Relaxed structures: Mo7CrN8

In Mo7CrN8, one Mo atom in 14 (site 3 of 3) was replaced by In, W or Bi. All runs used one cell of 32 atoms, in which the atoms and the lattice relaxed.

Mo7CrN8 (P3m1), relaxed in r2SCAN+rVV10:
{"group": "P3m1", "cell": {"a": 5.689, "c": 5.571}, "sites": [["Cr", "1a", 0, 0, 0.518], ["Mo", "1a", 0, 0, 0.0136], ["Mo", "3d", 0.0262, 0.5131, 0.0068], ["Mo", "3d", 0.5141, 0.0282, 0.5078], ["N", "1b", "1/3", "2/3", 0.2825], ["N", "1c", "2/3", "1/3", 0.783], ["N", "3d", 0.1643, 0.3286, 0.7445], ["N", "3d", 0.3273, 0.1637, 0.2572]]}

In substituting for Mo (site 3 of 3) in Mo7CrN8 (P3m1), 1 in 14, spin-polarized, relaxed in r2SCAN:
{"group": "P3m1", "cell": {"a": 5.785, "c": 11.159}, "sites": [["Cr", "1a", 0, 0, 0.2441], ["Cr", "1a", 0, 0, 0.7464], ["In", "1a", 0, 0, 0.4988], ["Mo", "1a", 0, 0, 0.9946], ["Mo", "3d", 0.029, 0.5145, 0.9962], ["Mo", "3d", 0.0305, 0.5153, 0.4955], ["Mo", "3d", 0.5147, 0.0295, 0.2439], ["Mo", "3d", 0.5152, 0.0304, 0.747], ["N", "1b", "1/3", "2/3", 0.357], ["N", "1b", "1/3", "2/3", 0.8592], ["N", "1c", "2/3", "1/3", 0.1051], ["N", "1c", "2/3", "1/3", 0.6052], ["N", "3d", 0.1656, 0.3311, 0.1264], ["N", "3d", 0.1704, 0.3407, 0.6349], ["N", "3d", 0.326, 0.163, 0.8708], ["N", "3d", 0.3368, 0.1684, 0.3664]]}

In substituting for Mo (site 3 of 3) in Mo7CrN8 (P3m1), 1 in 14, spin-polarized, relaxed in PBEsol:
{"group": "P3m1", "cell": {"a": 5.678, "c": 11.209}, "sites": [["Cr", "1a", 0, 0, 0.2396], ["Cr", "1a", 0, 0, 0.7479], ["In", "1a", 0, 0, 0.4972], ["Mo", "1a", 0, 0, 0.9938], ["Mo", "3d", 0.0186, 0.5093, 0.9962], ["Mo", "3d", 0.02, 0.51, 0.4958], ["Mo", "3d", 0.5093, 0.0186, 0.2436], ["Mo", "3d", 0.5111, 0.0223, 0.7475], ["N", "1b", "1/3", "2/3", 0.3602], ["N", "1b", "1/3", "2/3", 0.8622], ["N", "1c", "2/3", "1/3", 0.1096], ["N", "1c", "2/3", "1/3", 0.6106], ["N", "3d", 0.164, 0.3279, 0.124], ["N", "3d", 0.1704, 0.3407, 0.6342], ["N", "3d", 0.3278, 0.1639, 0.8717], ["N", "3d", 0.3422, 0.1711, 0.3645]]}

In substituting for Mo (site 3 of 3) in Mo7CrN8 (P3m1), 1 in 14, spin-polarized, relaxed in r2SCAN+rVV10:
{"group": "P3m1", "cell": {"a": 5.764, "c": 11.156}, "sites": [["Cr", "1a", 0, 0, 0.2439], ["Cr", "1a", 0, 0, 0.7466], ["In", "1a", 0, 0, 0.4989], ["Mo", "1a", 0, 0, 0.9947], ["Mo", "3d", 0.0276, 0.5138, 0.9961], ["Mo", "3d", 0.0292, 0.5146, 0.4954], ["Mo", "3d", 0.5141, 0.0282, 0.2438], ["Mo", "3d", 0.5147, 0.0294, 0.7469], ["N", "1b", "1/3", "2/3", 0.3569], ["N", "1b", "1/3", "2/3", 0.8591], ["N", "1c", "2/3", "1/3", 0.1054], ["N", "1c", "2/3", "1/3", 0.6054], ["N", "3d", 0.1654, 0.3307, 0.1265], ["N", "3d", 0.1702, 0.3404, 0.6348], ["N", "3d", 0.3262, 0.1631, 0.871], ["N", "3d", 0.3372, 0.1686, 0.3666]]}

W substituting for Mo (site 3 of 3) in Mo7CrN8 (P3m1), 1 in 14, relaxed in r2SCAN:
{"group": "P3m1", "cell": {"a": 5.706, "c": 11.157}, "sites": [["Cr", "1a", 0, 0, 0.2402], ["Cr", "1a", 0, 0, 0.7416], ["Mo", "1a", 0, 0, 0.9929], ["Mo", "3d", 0.0259, 0.5129, 0.4967], ["Mo", "3d", 0.027, 0.5135, 0.9967], ["Mo", "3d", 0.5141, 0.0281, 0.2462], ["Mo", "3d", 0.5147, 0.0294, 0.7462], ["N", "1b", "1/3", "2/3", 0.3588], ["N", "1b", "1/3", "2/3", 0.8583], ["N", "1c", "2/3", "1/3", 0.1086], ["N", "1c", "2/3", "1/3", 0.6087], ["N", "3d", 0.1626, 0.3253, 0.6273], ["N", "3d", 0.1645, 0.3291, 0.1277], ["N", "3d", 0.3246, 0.1623, 0.372], ["N", "3d", 0.3277, 0.1638, 0.8713], ["W", "1a", 0, 0, 0.4931]]}

W substituting for Mo (site 3 of 3) in Mo7CrN8 (P3m1), 1 in 14, relaxed in PBEsol:
{"group": "P3m1", "cell": {"a": 5.646, "c": 11.147}, "sites": [["Cr", "1a", 0, 0, 0.2385], ["Cr", "1a", 0, 0, 0.7403], ["Mo", "1a", 0, 0, 0.9921], ["Mo", "3d", 0.0168, 0.5084, 0.4968], ["Mo", "3d", 0.0179, 0.509, 0.9967], ["Mo", "3d", 0.5102, 0.0205, 0.2463], ["Mo", "3d", 0.5106, 0.0213, 0.7465], ["N", "1b", "1/3", "2/3", 0.3617], ["N", "1b", "1/3", "2/3", 0.8616], ["N", "1c", "2/3", "1/3", 0.112], ["N", "1c", "2/3", "1/3", 0.6123], ["N", "3d", 0.163, 0.326, 0.6263], ["N", "3d", 0.1643, 0.3286, 0.1265], ["N", "3d", 0.3253, 0.1627, 0.3711], ["N", "3d", 0.3276, 0.1638, 0.8709], ["W", "1a", 0, 0, 0.4923]]}

W substituting for Mo (site 3 of 3) in Mo7CrN8 (P3m1), 1 in 14, relaxed in r2SCAN+rVV10:
{"group": "P3m1", "cell": {"a": 5.691, "c": 11.148}, "sites": [["Cr", "1a", 0, 0, 0.2405], ["Cr", "1a", 0, 0, 0.7419], ["Mo", "1a", 0, 0, 0.9932], ["Mo", "3d", 0.0248, 0.5124, 0.4966], ["Mo", "3d", 0.026, 0.513, 0.9966], ["Mo", "3d", 0.5137, 0.0273, 0.2461], ["Mo", "3d", 0.5142, 0.0285, 0.7461], ["N", "1b", "1/3", "2/3", 0.3588], ["N", "1b", "1/3", "2/3", 0.8583], ["N", "1c", "2/3", "1/3", 0.1086], ["N", "1c", "2/3", "1/3", 0.6087], ["N", "3d", 0.1627, 0.3254, 0.6273], ["N", "3d", 0.1645, 0.329, 0.1277], ["N", "3d", 0.3246, 0.1623, 0.3718], ["N", "3d", 0.3276, 0.1638, 0.8713], ["W", "1a", 0, 0, 0.4934]]}

Bi substituting for Mo (site 3 of 3) in Mo7CrN8 (P3m1), 1 in 14, spin-polarized, relaxed in r2SCAN:
{"group": "P3m1", "cell": {"a": 5.807, "c": 11.326}, "sites": [["Bi", "1a", 0, 0, 0.4985], ["Cr", "1a", 0, 0, 0.2397], ["Cr", "1a", 0, 0, 0.7501], ["Mo", "1a", 0, 0, 0.9942], ["Mo", "3d", 0.0303, 0.5151, 0.9958], ["Mo", "3d", 0.031, 0.5155, 0.4975], ["Mo", "3d", 0.515, 0.0301, 0.7506], ["Mo", "3d", 0.5174, 0.0348, 0.2394], ["N", "1b", "1/3", "2/3", 0.3585], ["N", "1b", "1/3", "2/3", 0.8617], ["N", "1c", "2/3", "1/3", 0.1018], ["N", "1c", "2/3", "1/3", 0.6073], ["N", "3d", 0.1657, 0.3313, 0.1237], ["N", "3d", 0.1769, 0.3538, 0.6454], ["N", "3d", 0.3251, 0.1626, 0.8725], ["N", "3d", 0.3481, 0.174, 0.3559]]}

Bi substituting for Mo (site 3 of 3) in Mo7CrN8 (P3m1), 1 in 14, spin-polarized, relaxed in PBEsol:
{"group": "P3m1", "cell": {"a": 5.72, "c": 11.303}, "sites": [["Bi", "1a", 0, 0, 0.498], ["Cr", "1a", 0, 0, 0.2362], ["Cr", "1a", 0, 0, 0.7507], ["Mo", "1a", 0, 0, 0.9935], ["Mo", "3d", 0.0219, 0.5109, 0.9959], ["Mo", "3d", 0.0227, 0.5114, 0.4966], ["Mo", "3d", 0.5114, 0.0228, 0.7503], ["Mo", "3d", 0.5128, 0.0257, 0.2404], ["N", "1b", "1/3", "2/3", 0.3589], ["N", "1b", "1/3", "2/3", 0.8636], ["N", "1c", "2/3", "1/3", 0.1062], ["N", "1c", "2/3", "1/3", 0.6116], ["N", "3d", 0.1638, 0.3276, 0.1216], ["N", "3d", 0.1767, 0.3534, 0.6425], ["N", "3d", 0.327, 0.1635, 0.8737], ["N", "3d", 0.3517, 0.1759, 0.3574]]}

Bi substituting for Mo (site 3 of 3) in Mo7CrN8 (P3m1), 1 in 14, spin-polarized, relaxed in r2SCAN+rVV10:
{"group": "P3m1", "cell": {"a": 5.788, "c": 11.317}, "sites": [["Bi", "1a", 0, 0, 0.4987], ["Cr", "1a", 0, 0, 0.2399], ["Cr", "1a", 0, 0, 0.7503], ["Mo", "1a", 0, 0, 0.9944], ["Mo", "3d", 0.0292, 0.5146, 0.9957], ["Mo", "3d", 0.0293, 0.5147, 0.4971], ["Mo", "3d", 0.5146, 0.0292, 0.7504], ["Mo", "3d", 0.5168, 0.0336, 0.2395], ["N", "1b", "1/3", "2/3", 0.358], ["N", "1b", "1/3", "2/3", 0.8616], ["N", "1c", "2/3", "1/3", 0.1021], ["N", "1c", "2/3", "1/3", 0.6075], ["N", "3d", 0.1655, 0.331, 0.1238], ["N", "3d", 0.1768, 0.3535, 0.6451], ["N", "3d", 0.3252, 0.1626, 0.8726], ["N", "3d", 0.3483, 0.1741, 0.3563]]}
